Computed properties of SnSi3C2Ge2 (Cmm2)

The starting structure is that of SiC (F-43m), with 1/2 of the C replaced by Ge and 1/4 of the Si replaced by Sn in one ordered arrangement.

r2SCAN: meta-GGA DFT (VASP), gave the structure
PET-OMat-S: machine-learned potential, relaxed for itself

Computing times, on virtual CPUs of a shared server
Method | k-points | One run
r2SCAN (VASP) | 8×8×7 | not given
r2SCAN (GPAW) | 8×8×7 | 2.8 min on 8 CPUs
SCAN (VASP) | 8×8×7 | not given
PET-OMat-S | n/a | under 1 s on 1 CPU
One run is the wall time to compute the 8-atom cell from scratch, at fixed geometry with those k-points, plus any analysis of its bands, orbitals and charges, which differs between methods.

A machine-learned potential finds that this structure, once disturbed, distorts and gains at least 22 meV per atom. The density of states is a broadened average over interpolated bands, and can be 20% or more from the value at the Fermi level itself. The formation energy's elemental references include diamond-cubic C. The k-mesh alone can make changes of about 3% in the density of states, so its trend here is hardly resolved.

Formation energy (eV/atom): r2SCAN gives 0.383, PET-OMat-S gives 0.381
Volume per atom (Å³): r2SCAN gives 16.27, PET-OMat-S gives 16.72
Bulk modulus (GPa): PET-OMat-S gives 93
Density of states at E_F (states/eV per atom): r2SCAN gives 0.20

It has no band gap in r2SCAN. The tight-binding model GFN1-xTB disagrees on the bulk modulus, giving 121 GPa.

At 0 K, PET-OMat-S finds it unstable, with imaginary vibration in a supercell of 64 atoms (down to 85i cm⁻¹). In r2SCAN it is unstable against its elements.

The crystal is orthorhombic (Cmm2). Its primitive cell in JSON:
{"lattice_angstrom": [[3.1687, -3.8613, 0.0], [3.1687, 3.8613, 0.0], [0.0, 0.0, 5.3199]], "species": ["C", "C", "Si", "Si", "Si", "Ge", "Ge", "Sn"], "fractional": [[0.2128, 0.7872, 0.5063], [0.7872, 0.2128, 0.5063], [0.5, 0.0, 0.696], [0.0, 0.0, 0.3187], [0.0, 0.5, 0.696], [0.7425, 0.7425, 0.9588], [0.2575, 0.2575, 0.9588], [0.5, 0.5, 0.359]]}